Monoclinic Ge2Te5 from first principles

Ge2Te5 was derived from Sn2Te5 (C2/m) by replacing Sn by Ge.

Structure relaxed by r2SCAN in the program VASP. Also run on that structure: the hybrid HSE06 (VASP). Relaxed separately: PBEsol (VASP) and the machine-learned potential PET-MAD-S 1.6.

Computing times, on virtual CPUs of a shared Intel Xeon server
Method | k-points | One run
r2SCAN (VASP) | 9×9×9 | not given
r2SCAN (GPAW) | 9×9×9 | 16 min on 8 CPUs
PBEsol (VASP) | 9×9×9 | not given
LAK (VASP) | 9×9×9 | not given
HLE17 (VASP) | 9×9×9 | not given
M11 (VASP) | 5×5×5 | not given
HSE06 (VASP) | 5×5×5 | not given
PET-MAD-S 1.6 | n/a | under 1 s on 1 CPU
One run is the wall time to compute the 7-atom cell from scratch, at fixed geometry with those k-points, plus any analysis of its bands, orbitals and charges, which differs between methods.

A machine-learned potential finds that this structure, once disturbed, distorts and gains at least 19 meV per atom. Spin-orbit coupling is left out of the properties listed below, though the crystal holds Te.

data_Ge2Te5
_symmetry_space_group_name_H-M 'C2/m'
_symmetry_Int_Tables_number 12
_cell_length_a 14.029
_cell_length_b 4.171
_cell_length_c 9.872
_cell_angle_alpha 90
_cell_angle_beta 126.23
_cell_angle_gamma 90
loop_
_atom_site_label
_atom_site_fract_x
_atom_site_fract_y
_atom_site_fract_z
Ge1 0.6224 0 0.3742
Te1 0 0 0
Te2 0.125 0 0.5639
Te3 0.3995 0 0.1059

Ge has 4 Te at 2.65 to 3.22 Å.

Band gap (eV): r2SCAN gives 0.15, HSE06 gives 0.33, PBEsol gives 0.00
Formation energy (eV/atom): r2SCAN gives 0.015, PBEsol gives 0.007, PET-MAD-S 1.6 gives 0.008
Volume per atom (Å³): r2SCAN gives 33.28, PBEsol gives 29.92, PET-MAD-S 1.6 gives 33.53
Bulk modulus (GPa): PET-MAD-S 1.6 gives 17

The r2SCAN gap is so narrow that the bands may be crossed or inverted.

At 0 K, PET-MAD-S 1.6 finds no imaginary vibration in a supercell of 14 atoms.